Crystal record: BaSrAg2Sn12 (I4/mmm)

This crystal was built from BaAgGa6 (P4/mmm) by replacing Ga by Zn, then replacing Zn by Sn, then replacing 50% of the Ba by Sr in an ordered pattern.

How was it computed?
We optimised the atoms and lattice with plane-wave r2SCAN in VASP, keeping the symmetry. For comparison we relaxed it with PBEsol (VASP) and the machine-learned potential PET-MAD-S 1.6.

Computing times, on virtual CPUs of a shared Intel Xeon server
Method | k-points | One run
r2SCAN (VASP) | 5×5×5 | not given
r2SCAN (GPAW) | 5×5×5 | 49 min on 8 CPUs
PBEsol (VASP) | 5×5×5 | not given
TM (VASP) | 5×5×5 | not given
PET-MAD-S 1.6 | n/a | under 1 s on 1 CPU
One run is the wall time to compute the 16-atom cell from scratch, at fixed geometry with those k-points, plus any analysis of its bands, orbitals and charges, which differs between methods.

The density of states is a broadened average over interpolated bands, and can be 20% or more from the value at the Fermi level itself.

What does the calculation predict?
Method | Formation energy (eV/atom) | Volume per atom (Å³) | Density of states within 0.4 eV of E_F (states/eV per atom)
r2SCAN | −0.110 | 30.16 | 0.39
PBEsol | −0.200 | 29.21 | 0.43
PET-MAD-S 1.6 | −0.092 | 29.96 | n/a

It has no band gap in r2SCAN, and the states at the Fermi level are mainly Sn p and Sn s.

What is known of its stability?
At 0 K, PET-MAD-S 1.6 finds a vibration that is very soft or unstable.

Where are the atoms?
{"space_group": "I4/mmm (No. 139)", "abc_angstrom": [6.86, 6.86, 20.508], "angles": [90, 90, 90], "sites": [["Sn", "8g", 0, 0.5, 0.075], ["Sn", "16m", 0.2492, 0.2492, 0.1667], ["Ag", "4e", 0, 0, 0.2506], ["Sr", "2a", 0, 0, 0], ["Ba", "2b", 0, 0, 0.5]]}